Co4NiAl5 (P4/mmm)

The starting structure is a calculated one from the Alexandria database (agm003644391).

Method
Our DFT code relaxed the cell in r2SCAN, with our DFT code's soft PAW datasets, plane waves to 500 eV, Gaussian smearing of 0.1 eV. A copy was also relaxed with the hybrid HSE06 (our DFT code), PBEsol (our DFT code) and the machine-learned potential PET-OMat-S.

Computing times, on virtual CPUs of a shared AMD EPYC server
Method | k-points | One run
r2SCAN (our DFT code) | 12×12×3 | 50 s on 1 CPU
r2SCAN (VASP) | 12×12×3 | not given
PBEsol (our DFT code) | 12×12×3 | 29 s on 1 CPU
MS1 (VASP) | 12×12×3 | not given
r2SCAN+rVV10 (our DFT code) | 12×12×3 | 37 s on 1 CPU
HSE06 (our DFT code) | 11×11×3 | 43 s on 6 CPUs
PET-OMat-S | n/a | under 1 s on 1 CPU
One run is the wall time to compute the 10-atom cell from scratch, at fixed geometry with those k-points, plus any analysis of its bands, orbitals and charges, which differs between methods.

The properties listed below are for a state with no moment on Co or Ni. HSE06 tends to make a metal's bands too wide and its moments too large, so a GGA is often nearer to measurement. The density of states is a broadened average over interpolated bands, and can be 20% or more from the value at the Fermi level itself.

Structure
The crystal is tetragonal (P4/mmm). Its primitive cell in POSCAR format:
Co4NiAl5
1.0
2.8161 0 0
0 2.8161 0
0 0 14.3276
Al Co Ni
5 4 1
Direct
0.5 0.5 0.5
0.5 0.5 0.1023
0.5 0.5 0.8977
0.5 0.5 0.3015
0.5 0.5 0.6985
0 0 0.2024
0 0 0.7976
0 0 0.4011
0 0 0.5989
0 0 0

Stability
At 0 K, PBEsol finds no imaginary vibration at the zone centre.

Properties
Property | r2SCAN | HSE06 | PBEsol | PET-OMat-S
Formation energy (eV/atom) | −0.560 | −0.499 | −0.623 | −0.611
Volume per atom (Å³) | 11.36 | 11.25 | 11.36 | 11.69
Bulk modulus (GPa) | n/a | n/a | 189 | 171
Density of states at E_F (states/eV per atom) | 0.51 | 0.17 | 0.51 | n/a
Shear modulus (GPa) | n/a | n/a | 98 | 83
Debye temperature from elasticity (K) | n/a | n/a | 583 | 541
Highest phonon at Γ (cm⁻¹) | n/a | n/a | 412 | 388

It has no band gap in r2SCAN, and the states at the Fermi level are mainly Co d. It has none in HSE06 either. The force field EAM disagrees on the shear modulus, giving 28 GPa.